Relaxed structures: GaCrP

A uniaxial stress strained GaCrP along [1-100]. Positive strain is tensile. The atoms and the rest of the lattice relaxed, so that the only stress is the imposed one.

GaCrP (P-62m), +0.8% uniaxial strain along [1-100], spin-polarized, relaxed in PBEsol (VASP):
{"group": "Amm2", "cell": {"a": 3.286, "b": 11.088, "c": 6.305}, "sites": [["Cr", "2a", 0, 0, 0.2665], ["Cr", "4d", 0, 0.1318, 0.8683], ["Ga", "2b", 0.5, 0, 0.6074], ["Ga", "4e", 0.5, 0.1954, 0.1951], ["P", "2b", 0.5, 0, 0.0004], ["P", "4d", 0, 0.1678, 0.4995]]}
